Relaxed structures: GeSiO4

Films of GeSiO4 with (110) faces were cut to different thicknesses. Each has the bulk's composition, and bare surfaces. Indices refer to the conventional cell of the ordered crystal (C2221). On the tetragonal axes of the simpler crystal in which Si and Ge aren't told apart, (110) is of the type {100}. The in-plane lattice was held at the bulk's, and all atoms relaxed.

GeSiO4 (C2221), relaxed in PBEsol (GPAW):
{"group": "C222_1", "cell": {"a": 7.042, "b": 7.046, "c": 6.997}, "sites": [["Ge", "4a", 0.1828, 0, 0], ["O", "8c", 0.0337, 0.193, 0.9447], ["O", "8c", 0.1851, 0.4534, 0.7081], ["Si", "4b", 0, 0.318, 0.75]]}

The (110) surface of GeSiO4 (C2221), 5.0 Å film, relaxed in PBEsol (GPAW):
12
Lattice="6.9973 0 0 0 4.9816 0 0 0 16.5123" pbc="T T F"
O 0.371 0.844 7.069
O 3.183 1.092 7.123
O 1.474 3.232 7.125
O 5.436 3.574 7.274
Si 1.693 1.678 7.59
Ge 0.087 4.191 7.643
Ge 3.586 0.794 8.869
Si 5.192 3.307 8.922
O 1.937 1.411 9.239
O 4.973 1.752 9.387
O 6.682 3.892 9.389
O 3.87 4.14 9.443

The (110) surface of GeSiO4 (C2221), 10.0 Å film, relaxed in PBEsol (GPAW):
24
Lattice="6.9973 0 0 0 4.9816 0 0 0 21.5172" pbc="T T F"
O 0.427 0.866 7.463
O 1.505 3.262 7.6
O 3.237 1.141 7.774
O 5.518 3.544 7.78
Si 1.731 1.703 8.049
Ge 0.119 4.234 8.06
Si 5.158 3.295 9.419
Ge 3.518 0.828 9.601
O 1.792 1.435 9.714
O 3.75 4.065 9.712
O 5.054 1.705 9.77
O 6.677 3.985 9.864
O 3.178 1.003 11.653
O 1.556 3.283 11.747
O 0.251 0.922 11.806
O 5.29 3.553 11.804
Ge 0.02 4.16 11.916
Si 1.659 1.693 12.098
Ge 3.617 0.754 13.457
Si 5.23 3.285 13.468
O 2.019 1.444 13.737
O 6.736 3.847 13.743
O 5.003 1.726 13.917
O 3.926 4.122 14.055

The (110) surface of GeSiO4 (C2221), 15.0 Å film, relaxed in PBEsol (GPAW):
36
Lattice="6.9973 0 0 0 4.9816 0 0 0 26.5221" pbc="T T F"
O 0.821 0.668 6.347
O 1.466 3.153 7.443
Si 1.568 1.548 7.563
Ge 0.293 4.453 7.602
O 5.689 3.751 7.767
O 3.157 1.23 7.855
O 0.809 0.72 8.812
Si 5.306 3.285 9.326
Ge 3.642 0.804 9.509
O 5.173 1.678 9.54
O 3.908 4.052 9.721
O 6.614 3.737 10.187
O 2.857 1.322 10.984
Ge 0.062 4.18 11.827
O 0.325 0.933 11.872
Si 1.768 1.67 12.135
O 1.537 3.296 12.193
O 5.735 3.804 12.899
O 2.236 1.187 13.623
O 5.036 1.695 14.329
Si 5.266 3.321 14.387
Ge 3.561 0.811 14.695
O 3.824 4.058 14.65
O 6.355 3.669 15.538
O 3.115 1.254 16.335
O 0.409 0.939 16.801
O 1.674 3.313 16.982
Ge 0.143 4.187 17.014
Si 1.807 1.706 17.196
O 4.308 4.271 17.71
O 6.656 3.761 18.667
O 2.19 1.24 18.755
Ge 3.792 0.538 18.92
Si 5.067 3.443 18.959
O 4.965 1.838 19.079
O 4.32 4.323 20.175
